Relaxed structures from a DFT study of P on In's site in InAs (F-43m)

They can include metastable forms and reference structures, such as a clean host or a free molecule. Learned potentials proposed many of the starting structures, and made any amorphous part.

A periodic cell (As27In26P, charge +2), relaxed in r2SCAN+rVV10:
54
Lattice="9.1235 0 -9.1235 0 9.1235 -9.1235 9.1235 9.1235 0" pbc="T T T"
As 10.498 10.504 -16.868
As 16.848 16.857 -16.853
As 13.688 13.689 -16.728
As 10.643 7.607 -13.661
As 7.617 10.635 -13.659
As 13.687 10.652 -13.683
As 10.647 13.689 -13.683
As 16.724 13.689 -13.687
As 13.684 16.746 -13.685
In 6.078 6.092 -12.165
In 12.162 12.169 -12.155
In 9.129 9.121 -12.134
As 10.636 4.587 -10.638
As 7.595 7.598 -10.649
As 13.662 7.606 -10.648
As 4.585 10.636 -10.626
As 10.647 10.647 -10.647
As 7.613 13.659 -10.637
As 13.682 13.688 -10.64
As 16.866 10.506 -10.505
As 10.52 16.858 -10.515
In 6.099 3.036 -9.064
In 3.039 6.091 -9.062
In 9.126 6.117 -9.124
In 6.111 9.122 -9.116
In 12.138 9.119 -9.13
In 9.126 12.14 -9.118
P 9.122 18.234 -9.123
As 7.61 4.589 -7.611
As 4.582 7.61 -7.601
As 10.65 7.597 -7.599
As 7.6 10.645 -7.598
As 13.658 10.635 -7.622
As 10.635 13.661 -7.607
In 6.09 0.07 -6.089
In 3.049 3.044 -6.079
In 9.063 3.04 -6.089
In 0.054 6.093 -6.083
In 6.069 6.071 -6.07
In 12.171 6.094 -6.078
In 3.034 9.076 -6.085
In 9.121 9.118 -6.107
In 6.09 12.168 -6.087
As 4.562 4.545 -4.561
As 7.603 7.603 -4.586
As 10.63 10.636 -4.59
In 3.054 6.07 -3.053
In 3.033 0.07 -3.03
In 0.061 3.037 -3.03
In 6.08 3.042 -3.04
In 9.073 6.092 -3.034
In 6.093 9.073 -3.035
In 3.026 3.037 -0.055
In 6.087 6.09 -0.057

A periodic cell (As27In26P), relaxed in r2SCAN+rVV10:
54
Lattice="9.1235 0 -9.1235 0 9.1235 -9.1235 9.1235 9.1235 0" pbc="T T T"
In 15.207 15.236 -18.17
As 10.459 10.499 -16.917
As 13.637 13.62 -16.744
As 16.689 16.839 -16.66
In 15.184 12.152 -15.196
In 12.148 15.167 -15.22
In 18.187 15.224 -15.194
As 10.617 7.598 -13.68
As 13.668 10.589 -13.7
As 7.57 10.654 -13.655
As 10.625 13.621 -13.73
As 16.725 13.632 -13.655
As 13.684 16.648 -13.685
In 12.186 6.122 -12.163
In 3.116 9.13 -12.23
In 9.12 9.143 -12.157
In 12.175 12.154 -12.183
In 9.202 15.237 -12.157
In 6.101 6.055 -12.145
As 10.646 4.595 -10.652
As 4.597 10.656 -10.678
As 10.717 16.837 -10.674
As 7.602 7.608 -10.646
As 13.696 7.615 -10.609
As 10.641 10.659 -10.639
As 13.717 13.632 -10.643
As 7.633 13.762 -10.612
As 16.875 10.568 -10.487
In 12.179 15.222 -9.179
P 9.087 18.136 -9.16
In 6.104 3.017 -9.069
In 9.128 6.107 -9.119
In 6.092 9.144 -9.126
In 12.161 9.146 -9.113
In 9.128 12.189 -9.118
As 7.598 4.595 -7.598
As 4.572 7.599 -7.627
As 10.65 7.61 -7.595
As 7.609 10.658 -7.603
As 13.661 10.659 -7.569
As 10.626 13.751 -7.619
In 9.06 2.985 -6.13
In 3.022 3.111 -6.098
In 6.088 6.122 -6.058
In 2.979 9.082 -6.145
In 9.134 9.146 -6.082
In 6.013 0.006 -6.01
As 4.567 4.588 -4.556
As 10.677 10.658 -4.58
As 7.638 7.615 -4.545
In 0.047 3.015 -3.016
In 6.119 3.122 -3.009
In 6.132 9.12 -2.989
In 2.996 2.988 -0.07

A periodic cell (As27In26P, charge -2), relaxed in r2SCAN+rVV10:
54
Lattice="9.1235 0 -9.1235 0 9.1235 -9.1235 9.1235 9.1235 0" pbc="T T T"
As 10.539 10.404 -16.852
As 13.608 13.6 -16.765
As 16.629 16.858 -16.591
In 12.195 9.135 -15.18
In 15.185 12.193 -15.167
In 18.149 15.278 -15.188
As 10.593 13.589 -13.757
As 10.631 7.626 -13.675
As 7.528 10.666 -13.68
As 13.611 16.699 -13.733
As 13.755 10.596 -13.614
As 16.737 13.666 -13.638
In 9.099 9.162 -12.175
In 12.202 12.193 -12.18
In 15.165 15.203 -12.195
In 9.228 15.277 -12.187
In 12.157 6.118 -12.141
In 15.404 9.222 -11.956
In 18.026 12.004 -11.997
As 10.583 4.543 -10.709
As 7.579 7.611 -10.669
As 4.582 10.68 -10.709
As 10.623 10.689 -10.657
As 10.811 16.843 -10.741
As 13.683 7.642 -10.624
As 13.733 13.658 -10.622
As 7.622 13.827 -10.619
As 17.207 10.198 -10.169
In 15.37 11.988 -9.349
In 3.07 6.144 -9.202
In 9.1 6.059 -9.144
In 6.079 9.159 -9.144
In 12.148 9.165 -9.111
In 9.113 12.232 -9.132
In 15.172 6.159 -9.015
P 0.387 8.452 -8.78
As 7.538 4.533 -7.668
As 13.639 10.774 -7.658
As 10.587 13.842 -7.654
As 4.585 7.622 -7.607
As 10.611 7.605 -7.632
As 7.591 10.689 -7.617
In 9.039 2.948 -6.203
In 2.976 3.18 -6.149
In 12.105 6.03 -6.127
In 6.118 6.11 -6.084
In 9.132 9.161 -6.092
In 15.021 9.206 -6.065
As 4.552 4.614 -4.571
As 7.622 7.641 -4.551
As 10.581 10.782 -4.608
In 12.183 9.241 -3.212
In 6.119 3.163 -3.015
In 2.931 2.965 -0.083

A periodic cell (As27In26P, charge -2, atomic moments summing to 1 μB), relaxed in r2SCAN+rVV10:
54
Lattice="9.1235 0 -9.1235 0 9.1235 -9.1235 9.1235 9.1235 0" pbc="T T T"
In 12.03 12.038 -18.188
In 15.177 15.283 -18.123
As 10.335 10.296 -17.047
As 13.626 13.62 -16.754
As 16.563 16.848 -16.545
In 12.053 9.191 -15.321
In 9.176 12.026 -15.344
In 15.166 12.171 -15.177
In 12.149 15.164 -15.214
In 18.131 15.273 -15.162
As 10.62 7.642 -13.685
As 13.678 10.565 -13.694
As 7.578 10.736 -13.652
As 10.613 13.609 -13.745
As 13.671 16.685 -13.674
As 16.743 13.614 -13.631
In 9.097 9.171 -12.166
In 12.193 12.167 -12.202
In 15.213 15.165 -12.153
In 9.246 15.274 -12.193
In 12.146 6.141 -12.144
In 15.305 9.2 -12.06
In 18.19 12.05 -12.037
As 10.845 16.826 -10.81
As 4.605 10.747 -10.657
As 10.648 4.545 -10.65
As 7.601 7.604 -10.646
As 13.688 7.643 -10.619
As 10.631 10.693 -10.638
As 13.746 13.602 -10.623
As 7.644 13.865 -10.601
As 17.007 10.35 -10.365
In 3.099 6.136 -9.228
In 15.334 12.039 -9.173
In 9.12 6.055 -9.125
In 6.087 9.17 -9.146
In 12.161 9.169 -9.104
In 9.126 12.257 -9.121
P 9.183 17.342 -9.095
As 7.596 4.541 -7.597
As 4.57 7.641 -7.622
As 10.638 7.606 -7.606
As 7.611 10.695 -7.609
As 13.645 10.735 -7.584
As 10.607 13.861 -7.638
In 2.993 3.199 -6.13
In 6.108 6.139 -6.095
In 9.144 9.168 -6.08
In 5.948 0.099 -5.958
As 4.562 4.646 -4.56
As 10.657 10.741 -4.597
As 7.629 7.643 -4.55
In 3.162 0.126 -3.155
In 6.138 3.203 -2.991

A periodic cell (As27In26P, charge -4), relaxed in r2SCAN+rVV10:
54
Lattice="9.1235 0 -9.1235 0 9.1235 -9.1235 9.1235 9.1235 0" pbc="T T T"
In 11.839 11.964 -18.028
As 10.134 9.948 -17.203
As 13.584 13.595 -16.783
As 16.469 16.779 -16.498
In 9.364 12.013 -15.525
In 12.02 9.193 -15.354
In 15.156 12.212 -15.172
In 12.181 15.194 -15.222
In 18.106 15.269 -15.134
As 10.619 13.64 -13.773
As 10.619 7.637 -13.668
As 13.676 10.559 -13.691
As 7.666 10.842 -13.697
As 13.729 16.778 -13.748
As 16.759 13.597 -13.597
In 9.088 9.204 -12.186
In 12.209 12.223 -12.213
In 15.204 15.198 -12.193
In 12.109 6.084 -12.134
In 15.349 9.212 -12.012
In 18.001 11.947 -11.852
As 10.811 16.874 -10.823
As 7.595 7.638 -10.659
As 10.608 4.494 -10.639
As 13.642 7.634 -10.644
As 10.632 10.727 -10.647
As 4.535 10.801 -10.618
As 13.764 13.645 -10.625
As 7.633 13.9 -10.619
As 17.21 9.935 -10.115
In 15.51 11.987 -9.398
In 12.201 15.305 -9.277
In 6.059 9.203 -9.167
In 9.111 6.056 -9.137
In 12.163 9.189 -9.099
In 9.109 12.287 -9.131
P 9.074 16.966 -9.052
In 15.117 6.141 -9.014
As 13.672 10.836 -7.687
As 10.586 13.909 -7.658
As 7.603 4.506 -7.637
As 4.58 7.637 -7.628
As 10.632 7.623 -7.614
As 7.602 10.713 -7.617
In 12.07 12.323 -6.163
In 6.116 6.098 -6.126
In 9.151 9.193 -6.073
In 5.987 0.27 -6.007
As 4.547 4.621 -4.577
As 7.61 7.637 -4.587
As 10.599 10.796 -4.553
In 3.163 0.149 -3.178
In 9.265 6.18 -3.094
In 6.133 3.198 -2.977

A periodic cell (As27In26P, charge -3, atomic moments summing to 0.5 μB), relaxed in r2SCAN+rVV10:
54
Lattice="9.1235 0 -9.1235 0 9.1235 -9.1235 9.1235 9.1235 0" pbc="T T T"
In 15.166 15.299 -18.11
As 10.337 10.237 -17.058
As 13.609 13.618 -16.754
As 16.571 16.864 -16.553
In 12.078 9.198 -15.295
In 15.167 12.2 -15.156
In 18.118 15.294 -15.173
As 10.605 13.588 -13.766
As 10.622 7.646 -13.682
As 13.71 10.566 -13.659
As 7.568 10.735 -13.673
As 13.626 16.733 -13.68
As 16.741 13.651 -13.623
In 9.093 9.183 -12.172
In 12.21 12.193 -12.194
In 15.173 15.19 -12.171
In 9.251 15.274 -12.219
In 12.136 6.132 -12.137
In 15.373 9.225 -11.989
In 18.017 12.014 -11.929
As 10.877 16.8 -10.839
As 10.609 4.539 -10.675
As 7.591 7.615 -10.653
As 4.592 10.764 -10.653
As 13.68 7.646 -10.624
As 10.634 10.703 -10.64
As 13.751 13.624 -10.605
As 7.642 13.88 -10.602
As 17.203 10.094 -10.192
In 15.442 11.979 -9.348
In 3.094 6.145 -9.22
In 11.987 2.926 -9.072
In 9.114 6.056 -9.125
In 6.083 9.181 -9.145
In 12.175 9.189 -9.092
In 9.129 12.27 -9.12
P 9.301 17.184 -9.043
As 7.568 4.523 -7.639
As 4.579 7.643 -7.611
As 10.63 7.623 -7.612
As 7.604 10.713 -7.605
As 13.679 10.793 -7.635
As 10.605 13.874 -7.631
In 9.16 2.897 -6.268
In 2.985 3.185 -6.143
In 12.134 6.049 -6.094
In 6.121 6.119 -6.103
In 9.149 9.186 -6.07
In 5.92 0.112 -5.997
As 4.557 4.638 -4.564
As 7.621 7.647 -4.558
As 10.588 10.815 -4.573
In 3.112 0.191 -3.174
In 6.143 3.205 -2.993

A periodic cell (As27In26P, charge -1, atomic moments summing to 0.5 μB), relaxed in r2SCAN+rVV10:
54
Lattice="9.1235 0 -9.1235 0 9.1235 -9.1235 9.1235 9.1235 0" pbc="T T T"
In 12.073 12.063 -18.174
In 15.183 15.235 -18.178
As 10.365 10.402 -17.008
As 13.648 13.639 -16.732
As 16.635 16.799 -16.646
In 12.047 9.192 -15.326
In 9.203 12.069 -15.299
In 9.072 6.132 -15.176
In 15.191 12.176 -15.181
In 12.188 15.186 -15.184
In 6.068 9.171 -15.097
As 10.646 7.637 -13.685
As 13.649 10.611 -13.72
As 10.638 13.646 -13.716
As 13.723 16.696 -13.657
As 7.627 10.713 -13.647
As 16.752 13.64 -13.638
In 15.205 9.142 -12.16
In 3.154 9.157 -12.176
In 12.189 12.177 -12.178
In 9.205 15.247 -12.168
In 6.12 6.062 -12.131
In 12.162 6.125 -12.148
In 9.135 9.157 -12.147
In 6.129 12.254 -12.118
As 10.735 16.806 -10.711
As 10.679 4.571 -10.61
As 7.625 7.618 -10.623
As 13.686 7.627 -10.618
As 16.791 10.545 -10.556
As 4.604 10.708 -10.622
As 10.66 10.679 -10.62
As 13.734 13.644 -10.623
As 7.643 13.782 -10.605
In 3.081 6.134 -9.175
In 6.14 3.024 -9.07
In 9.145 6.092 -9.1
In 6.103 9.156 -9.111
In 12.182 9.162 -9.089
In 9.143 12.218 -9.101
As 7.636 4.574 -7.563
As 4.57 7.635 -7.595
As 10.672 7.615 -7.574
As 7.628 10.677 -7.583
As 10.648 13.78 -7.602
As 13.689 10.68 -7.545
In 3.036 3.127 -6.077
In 6.101 6.124 -6.074
In 9.157 9.16 -6.06
As 4.581 4.613 -4.539
As 7.632 7.628 -4.548
As 10.699 10.672 -4.546
In 0.046 3.01 -2.971
P 8.761 8.653 -0.334

A periodic cell (As27In26P, charge +1, atomic moments summing to 0.5 μB), relaxed in r2SCAN+rVV10:
54
Lattice="9.1235 0 -9.1235 0 9.1235 -9.1235 9.1235 9.1235 0" pbc="T T T"
As 10.474 10.509 -16.901
As 16.765 16.848 -16.76
As 13.658 13.646 -16.739
In 9.11 6.099 -15.2
In 15.194 12.155 -15.199
In 12.156 15.184 -15.212
As 10.625 7.606 -13.678
As 7.586 10.643 -13.657
As 13.679 10.606 -13.691
As 10.632 13.646 -13.709
As 16.726 13.651 -13.668
As 13.684 16.684 -13.684
In 6.091 6.063 -12.151
In 12.181 6.109 -12.17
In 12.173 12.155 -12.174
In 9.145 15.225 -12.157
In 9.123 9.133 -12.147
As 7.596 7.602 -10.65
As 4.594 10.644 -10.66
As 10.642 4.597 -10.647
As 13.681 7.613 -10.623
As 10.644 10.654 -10.645
As 13.703 13.648 -10.639
As 7.624 13.716 -10.623
As 10.619 16.848 -10.596
As 16.878 10.536 -10.489
In 6.106 3.02 -9.057
In 3.049 6.095 -9.129
In 9.127 6.117 -9.12
In 15.206 6.099 -9.108
In 6.102 9.134 -9.121
In 12.151 9.138 -9.118
In 9.13 12.168 -9.118
P 9.109 18.192 -9.137
As 7.602 4.597 -7.603
As 4.572 7.607 -7.619
As 10.653 7.605 -7.595
As 13.658 10.648 -7.586
As 7.604 10.655 -7.601
As 10.628 13.715 -7.614
In 9.055 3.01 -6.111
In 3.033 3.09 -6.087
In 6.079 6.108 -6.064
In 2.998 9.085 -6.125
In 9.129 9.136 -6.094
In 6.049 0.029 -6.048
As 4.564 4.577 -4.559
As 7.627 7.61 -4.562
As 10.658 10.647 -4.586
In 3.076 0.03 -3.071
In 0.06 3.022 -3.019
In 6.101 3.093 -3.025
In 6.121 9.095 -3.002
In 3.013 3.011 -0.072

A periodic cell (As64In63P), relaxed in r2SCAN+rVV10:
128
Lattice="-12.1647 0 12.1647 0 12.1647 12.1647 -12.1647 12.1647 0" pbc="T T T"
In -3.021 2.994 0.05
In -0.068 2.974 2.997
In -6.102 3.066 3.046
In -9.143 6.119 3.022
In -9.193 12.101 2.969
In -3.047 6.095 3.052
As -4.567 4.572 4.568
As -7.606 7.614 4.558
As -10.678 10.627 4.561
As -13.723 13.674 4.586
In -9.12 3.065 6.065
In -3.043 3.068 6.103
In -6.078 6.107 6.086
In -9.129 9.129 6.08
In -12.181 12.159 6.088
In -6.092 12.161 6.072
In -9.14 15.173 6.06
In -12.154 18.21 6.056
As -7.595 4.572 7.597
As -10.651 7.599 7.596
As -4.553 7.618 7.612
As -13.7 10.63 7.6
As -7.605 10.643 7.608
As -16.73 13.69 7.597
As -10.656 13.675 7.607
As -13.684 16.746 7.621
In -12.118 2.992 9.144
In -6.059 3.068 9.119
In -9.114 6.095 9.114
In -12.169 9.12 9.12
In -6.073 9.135 9.135
In -15.211 12.165 9.117
In -9.13 12.161 9.126
In -12.168 15.207 9.126
In -6.079 15.179 9.123
In -9.114 18.222 9.105
In -15.181 18.289 9.147
In -2.988 12.128 9.178
As -10.646 4.576 10.632
As -13.691 7.596 10.638
As -7.596 7.602 10.649
As -16.728 10.63 10.628
As -10.649 10.636 10.645
As -19.739 13.674 10.605
As -13.688 13.68 10.641
As -16.707 16.747 10.644
As -10.646 16.73 10.644
As -4.557 10.64 10.676
As -7.612 13.678 10.651
As -13.663 19.816 10.665
In -9.165 2.976 12.092
In -18.239 12.158 12.149
In -12.168 6.088 12.161
In -15.208 9.12 12.161
In -9.124 9.12 12.165
In -12.165 12.164 12.164
In -6.093 12.163 12.178
In -15.203 15.208 12.161
In -9.129 15.208 12.165
In -18.273 18.21 12.173
In -6.066 18.218 12.154
In -12.164 18.258 12.165
In -15.198 21.306 12.22
P -12.176 24.27 12.152
As -22.958 13.572 13.531
As -13.695 4.576 13.685
As -16.731 7.598 13.679
As -10.645 7.598 13.684
As -19.764 10.626 13.652
As -13.683 10.636 13.681
As -7.605 10.633 13.695
As -16.72 13.675 13.673
As -10.643 13.681 13.687
As -4.586 13.678 13.718
As -19.823 16.652 13.661
As -13.685 16.73 13.683
As -7.621 16.742 13.684
As -16.744 19.741 13.687
As -10.661 19.81 13.668
As -13.72 22.909 13.713
In -18.246 9.129 15.202
In -12.164 9.121 15.206
In -15.202 12.16 15.2
In -9.12 12.164 15.21
In -18.269 15.173 15.188
In -12.164 15.208 15.201
In -21.31 18.2 15.184
In -15.225 18.221 15.214
In -18.267 21.255 15.212
In -12.222 21.304 15.192
In -15.273 24.312 15.269
As -13.679 7.603 16.734
As -16.719 10.642 16.726
As -10.634 10.633 16.726
As -19.822 13.641 16.671
As -13.677 13.677 16.72
As -7.601 13.69 16.73
As -22.831 16.652 16.671
As -16.744 16.682 16.723
As -10.645 16.741 16.709
As -19.787 19.712 16.707
As -13.696 19.74 16.733
As -16.766 22.765 16.754
In -12.15 12.163 18.239
In -6.083 12.16 18.245
In -15.207 15.178 18.25
In -18.253 18.216 18.241
In -21.282 21.255 18.228
In -15.192 9.135 18.258
In -12.176 18.218 18.262
In -15.219 21.258 18.255
As -10.611 13.676 19.746
As -19.739 22.765 19.728
As -13.651 10.641 19.775
As -16.696 13.647 19.798
As -19.77 16.682 19.751
As -13.679 16.665 19.8
As -22.806 19.741 19.751
As -16.722 19.718 19.772
In -21.222 24.311 21.223
In -15.198 18.209 21.297
In -24.271 21.307 21.299
In -18.238 21.259 21.275
As -16.694 16.665 22.816
As -19.759 19.74 22.798
As -22.775 22.908 22.777
As -13.555 13.595 22.942
In -21.298 21.303 24.273

A periodic cell (As64In63P, charge +2), relaxed in r2SCAN+rVV10:
128
Lattice="-12.1647 0 12.1647 0 12.1647 12.1647 -12.1647 12.1647 0" pbc="T T T"
In -6.083 6.082 0
In -3.026 3.027 0.061
In -9.137 9.135 0.066
In -3.028 0.068 3.027
In -0.064 3.029 3.028
In -12.102 9.136 3.029
In -9.138 12.103 3.03
In -6.094 3.049 3.051
In -9.111 6.067 3.054
In -3.053 6.092 3.052
In -6.07 9.108 3.054
As -4.562 4.559 4.561
As -7.601 7.598 4.564
As -10.643 10.644 4.59
As -13.679 13.682 4.59
In -9.113 3.049 6.069
In -3.054 3.05 6.095
In -12.165 6.083 6.081
In -6.083 6.075 6.082
In 0 6.083 6.083
In -15.205 9.129 6.082
In -9.111 9.107 6.095
In -3.055 9.107 6.069
In -12.162 12.162 6.116
In -6.083 12.16 6.082
In -9.128 15.205 6.085
As -7.604 4.559 7.603
As -10.65 7.602 7.605
As -4.564 7.597 7.6
As -13.69 10.639 7.609
As -7.605 10.647 7.605
As -16.726 13.678 7.604
As -10.639 13.69 7.61
As -13.679 16.723 7.604
In -9.138 0.067 9.137
In -12.103 3.028 9.136
In -6.072 3.05 9.113
In -15.205 6.084 9.125
In -9.113 6.092 9.112
In -3.054 6.067 9.111
In -18.248 9.129 9.127
In -12.162 9.128 9.128
In -6.095 9.107 9.11
In -0.064 9.136 9.136
In -3.028 12.102 9.135
In -15.203 12.167 9.128
In -9.129 12.16 9.127
In -12.168 15.2 9.128
In -6.084 15.204 9.126
In -9.128 18.245 9.128
As -10.65 4.588 10.647
As -13.691 7.609 10.638
As -7.605 7.602 10.649
As -16.721 10.64 10.641
As -10.646 10.645 10.645
As -4.589 10.645 10.641
As -13.684 13.682 10.646
As -7.61 13.69 10.637
As -10.64 16.718 10.64
As -13.683 19.737 10.645
As -19.741 13.682 10.652
As -16.726 16.723 10.651
In -9.141 3.027 12.102
In -3.028 9.136 12.098
In -12.165 6.118 12.164
In -6.083 6.082 12.165
In -15.202 9.128 12.168
In -9.128 9.127 12.161
In -18.215 12.162 12.169
In -12.165 12.164 12.165
In -6.116 12.161 12.159
In -15.202 15.2 12.162
In -9.128 15.2 12.167
In -12.165 18.213 12.165
P -12.165 24.324 12.165
As -22.95 13.543 13.546
As -13.551 22.943 13.55
As -13.682 4.588 13.68
As -16.725 7.603 13.68
As -10.639 7.609 13.69
As -19.741 10.645 13.688
As -13.684 10.645 13.684
As -7.609 10.639 13.688
As -16.721 13.69 13.692
As -10.646 13.682 13.684
As -4.59 13.682 13.677
As -19.797 16.698 13.683
As -13.69 16.718 13.69
As -7.604 16.723 13.679
As -10.646 19.738 13.686
As -16.695 19.798 13.682
In -9.126 6.084 15.204
In -12.168 9.127 15.201
In -6.082 9.128 15.202
In -15.202 12.16 15.201
In -9.128 12.166 15.201
In -18.247 15.204 15.202
In -12.162 15.2 15.201
In -15.203 18.245 15.201
As -13.68 7.602 16.724
As -16.725 10.648 16.725
As -10.64 10.639 16.72
As -19.797 13.685 16.699
As -13.692 13.689 16.719
As -7.604 13.677 16.725
As -22.811 16.698 16.699
As -16.728 16.729 16.726
As -10.651 16.723 16.725
As -19.766 19.769 16.727
As -13.686 19.798 16.695
As -16.696 22.813 16.695
In -9.126 9.128 18.247
In -12.169 12.162 18.213
In -15.204 15.204 18.244
In -18.248 18.249 18.247
In -18.248 24.325 18.247
As -13.687 10.644 19.739
As -10.652 13.682 19.739
As -16.699 13.684 19.795
As -19.767 16.729 19.767
As -13.685 16.699 19.794
As -22.81 19.798 19.799
As -16.729 19.77 19.766
As -19.799 22.813 19.799
As -16.699 16.698 22.81
As -19.8 19.798 22.811
As -13.546 13.544 22.947
As -22.943 22.943 22.945

A periodic cell (As64In63P), relaxed in r2SCAN+rVV10:
128
Lattice="-12.1647 0 12.1647 0 12.1647 12.1647 -12.1647 12.1647 0" pbc="T T T"
In -0.008 3.026 3.033
In -3.046 6.081 3.038
In -9.152 12.15 3.013
As -4.565 4.56 4.56
As -7.607 7.605 4.557
As -10.656 10.64 4.559
As -13.69 13.674 4.56
In -3.047 3.036 6.08
In -6.086 6.084 6.079
In -9.132 9.12 6.08
In -3.041 9.118 6.077
In -12.177 12.156 6.088
In -6.084 12.153 6.079
In -9.125 15.182 6.077
In -12.16 18.236 6.078
As -7.604 4.56 7.599
As -10.653 7.595 7.597
As -4.564 7.603 7.6
As -13.695 10.628 7.6
As -7.609 10.637 7.603
As -16.73 13.677 7.599
As -10.652 13.673 7.605
As -13.689 16.72 7.598
In -6.086 3.035 9.119
In -9.126 6.082 9.119
In -3.046 6.076 9.118
In -12.173 9.112 9.123
In -6.087 9.118 9.124
In -3.017 12.143 9.147
In -15.21 12.156 9.12
In -9.134 12.152 9.127
In -12.169 15.202 9.122
In -6.081 15.179 9.119
In -9.12 18.233 9.114
In -12.169 21.291 9.136
As -10.645 4.554 10.641
As -13.691 7.586 10.637
As -7.604 7.596 10.646
As -16.729 10.628 10.633
As -10.652 10.63 10.646
As -19.771 13.673 10.639
As -13.689 13.678 10.64
As -7.611 13.672 10.646
As -16.731 16.719 10.64
As -10.645 16.72 10.641
As -13.688 19.755 10.639
As -4.566 10.638 10.65
P -12.165 0.019 12.168
In -9.134 3.023 12.159
In -12.167 6.074 12.162
In -15.206 9.113 12.156
In -9.129 9.113 12.166
In -18.242 12.156 12.152
In -12.166 12.161 12.163
In -6.095 12.155 12.171
In -15.207 15.202 12.16
In -9.126 15.201 12.165
In -3.034 15.184 12.166
In -18.25 18.236 12.169
In -12.168 18.237 12.162
In -6.083 18.234 12.151
In -15.191 21.292 12.158
In -9.141 21.292 12.162
As -22.874 13.636 13.624
As -13.631 22.85 13.627
As -13.689 4.555 13.682
As -16.732 7.595 13.675
As -10.643 7.586 13.685
As -19.771 10.64 13.672
As -13.683 10.63 13.676
As -7.606 10.627 13.691
As -16.724 13.673 13.676
As -10.645 13.679 13.684
As -4.565 13.672 13.683
As -19.772 16.704 13.684
As -13.688 16.72 13.684
As -7.603 16.721 13.683
As -16.717 19.763 13.68
As -10.646 19.756 13.681
In -18.25 9.12 15.197
In -12.163 9.113 15.201
In -15.202 12.152 15.195
In -9.124 12.157 15.206
In -18.252 15.182 15.204
In -12.165 15.202 15.203
In -6.084 15.201 15.205
In -21.289 18.225 15.204
In -15.215 18.233 15.208
In -9.125 18.243 15.203
In -18.247 21.267 15.207
In -12.165 21.292 15.188
In -15.195 24.318 15.19
As -13.683 7.595 16.724
As -16.725 10.637 16.718
As -10.638 10.627 16.723
As -19.783 13.661 16.71
As -13.683 13.673 16.718
As -7.603 13.677 16.725
As -22.809 16.705 16.722
As -16.728 16.701 16.724
As -10.645 16.721 16.725
As -19.767 19.746 16.725
As -13.686 19.764 16.712
As -16.721 22.796 16.716
In -12.158 12.155 18.235
In -15.21 15.18 18.249
In -9.123 15.201 18.244
In -18.249 18.221 18.244
In -12.178 18.234 18.245
In -21.286 21.267 18.247
In -15.212 21.268 18.242
In -18.248 24.315 18.245
As -13.678 10.637 19.762
As -16.714 13.658 19.779
As -10.644 13.673 19.763
As -19.769 16.701 19.765
As -13.687 16.699 19.768
As -16.729 19.745 19.763
As -22.812 19.762 19.775
As -19.778 22.796 19.773
In -12.161 15.183 21.297
In -15.208 18.221 21.284
In -18.251 21.268 21.281
In -21.305 24.317 21.298
As -16.726 16.701 22.805
As -19.781 19.763 22.806
As -13.628 13.631 22.866
As -22.869 22.849 22.863

A periodic cell (As64In63P, charge +1, atomic moments summing to 0.6 μB), relaxed in r2SCAN+rVV10:
128
Lattice="-12.1647 0 12.1647 0 12.1647 12.1647 -12.1647 12.1647 0" pbc="T T T"
In -9.133 9.136 0.009
In -3.023 3.016 0.054
In -0.056 3.014 3.02
In -6.097 3.059 3.05
In -9.125 6.095 3.039
In -12.156 9.136 3.03
In -6.078 9.122 3.044
In -9.156 12.114 3.008
In -3.053 0.022 3.051
In -3.051 6.099 3.052
As -4.563 4.568 4.564
As -7.603 7.609 4.561
As -10.66 10.643 4.573
As -13.697 13.68 4.583
In -9.115 3.059 6.067
In -3.048 3.057 6.097
In -6.08 6.093 6.083
In -9.121 9.123 6.084
In -3.043 9.123 6.079
In -12.171 12.163 6.103
In -6.082 12.161 6.082
In -9.126 15.187 6.074
In -12.16 18.234 6.073
As -7.599 4.568 7.6
As -10.651 7.605 7.598
As -4.558 7.61 7.606
As -13.693 10.636 7.606
As -7.605 10.647 7.604
As -16.725 13.682 7.603
As -10.645 13.684 7.608
As -13.68 16.733 7.611
In -9.113 0.022 9.112
In -12.111 3.017 9.139
In -6.066 3.058 9.115
In -9.113 6.099 9.111
In -3.037 6.095 9.126
In -12.164 9.124 9.125
In -6.086 9.123 9.121
In -0.008 9.138 9.134
In -15.203 12.165 9.126
In -9.128 12.162 9.127
In -12.166 15.203 9.128
In -6.077 15.188 9.124
In -9.118 18.232 9.118
In -3.01 12.115 9.154
As -10.642 4.585 10.639
As -13.69 7.603 10.639
As -7.6 7.605 10.649
As -16.722 10.635 10.636
As -10.646 10.642 10.645
As -19.743 13.68 10.63
As -13.684 13.683 10.645
As -7.609 13.684 10.645
As -16.717 16.733 10.647
As -10.643 16.723 10.643
As -4.576 10.643 10.658
As -13.674 19.773 10.653
In -9.143 3.015 12.106
P -12.167 0.01 12.163
In -12.165 6.102 12.163
In -15.203 9.124 12.165
In -9.126 9.125 12.163
In -3.031 9.137 12.153
In -18.225 12.163 12.158
In -12.164 12.164 12.165
In -6.104 12.165 12.17
In -15.201 15.204 12.162
In -9.127 15.204 12.167
In -18.256 18.235 12.168
In -12.164 18.234 12.165
In -6.073 18.234 12.16
As -22.928 13.58 13.563
As -13.62 22.907 13.619
As -13.688 4.585 13.686
As -16.729 7.605 13.679
As -10.641 7.603 13.687
As -19.754 10.642 13.669
As -13.683 10.642 13.682
As -7.607 10.637 13.691
As -16.72 13.684 13.683
As -10.645 13.684 13.684
As -4.585 13.682 13.697
As -19.795 16.684 13.675
As -13.686 16.723 13.686
As -7.611 16.734 13.682
As -16.715 19.769 13.686
As -10.653 19.772 13.675
In -9.133 6.06 15.195
In -12.165 9.125 15.203
In -15.201 12.162 15.201
In -9.126 12.167 15.203
In -18.255 15.187 15.202
In -12.162 15.205 15.202
In -15.211 18.232 15.209
In -18.255 21.273 15.205
As -13.678 7.605 16.729
As -16.724 10.647 16.724
As -10.636 10.637 16.721
As -19.797 13.662 16.696
As -13.683 13.684 16.72
As -7.603 13.683 16.725
As -22.816 16.684 16.698
As -16.73 16.704 16.727
As -10.647 16.734 16.718
As -19.772 19.741 16.72
As -13.688 19.769 16.713
As -16.722 22.791 16.72
In -12.158 12.164 18.225
In -18.247 18.228 18.245
In -21.288 21.273 18.238
In -18.247 24.326 18.246
In -15.205 15.188 18.251
In -12.169 18.235 18.254
In -15.207 21.273 18.253
As -10.631 13.681 19.743
As -13.669 10.643 19.754
As -16.697 13.664 19.796
As -19.765 16.704 19.763
As -13.679 16.686 19.792
As -16.723 19.742 19.77
As -22.806 19.769 19.779
As -19.772 22.791 19.771
In -15.198 18.226 21.295
In -18.24 21.273 21.287
As -16.7 16.685 22.815
As -19.778 19.768 22.806
As -13.566 13.583 22.926
As -22.874 22.909 22.875
